Computed properties of Sr3ZnSe4O12 (P-1)

This crystal was modelled from CdSeO3 (Pnma) by replacing 25% of the Cd by Zn in an ordered pattern, then replacing Cd by Sr.

How was it computed?
The geometry is from PBEsol (Quantum ESPRESSO, 45 Ry cutoff) under symmetry constraints. Single-point runs followed with the hybrid HSE06@PBE (GPAW). Values from the machine-learned potential SevenNet-l3i5 follow a separate relaxation.

Computing times, on virtual CPUs of a shared server
Method | k-points | One run
PBEsol (Quantum ESPRESSO) | 3×3×4 | 3.7 min on 8 CPUs
mBJ (VASP) | 3×3×4 | not given
HSE06@PBE (GPAW) | 2×2×2 | not given
SevenNet-l3i5 | n/a | 1.4 s on 1 CPU
One run is the wall time to compute the 20-atom cell from scratch, at fixed geometry with those k-points, plus any analysis of its bands, orbitals and charges, which differs between methods.

What does the calculation predict?
Property | Method and value
Band gap (eV) | PBEsol gives 3.91, HSE06@PBE gives 5.35
Formation energy (eV/atom) | PBEsol gives −1.714, SevenNet-l3i5 gives −1.643
Volume per atom (Å³) | PBEsol gives 14.99, SevenNet-l3i5 gives 15.85
Bulk modulus (GPa) | SevenNet-l3i5 gives 52

In PBEsol the gap is indirect; the valence edge is mainly O p.

What is known of its stability?
At 0 K, SevenNet-l3i5 finds no imaginary vibration in a supercell of 80 atoms.

Where are the atoms?
Triclinic, P-1 (No. 2), with a = 5.363 Å, b = 6.494 Å, c = 8.613 Å, α = 89.0°, β = 89.7°, γ = 89.3°
O 2i (0.663, 0.153, 0.423), 2i (0.108, 0.299, 0.583), 2i (0.127, 0.330, 0.894), 2i (0.610, 0.157, 0.117), 2i (0.203, 0.090, 0.287), 2i (0.297, 0.588, 0.250)
Se 2i (0.514, 0.017, 0.278), 2i (0.015, 0.457, 0.732)
Zn 1b (0, 0, 1/2)
Sr 1h (1/2, 1/2, 1/2), 1e (1/2, 1/2, 0), 1a (0, 0, 0)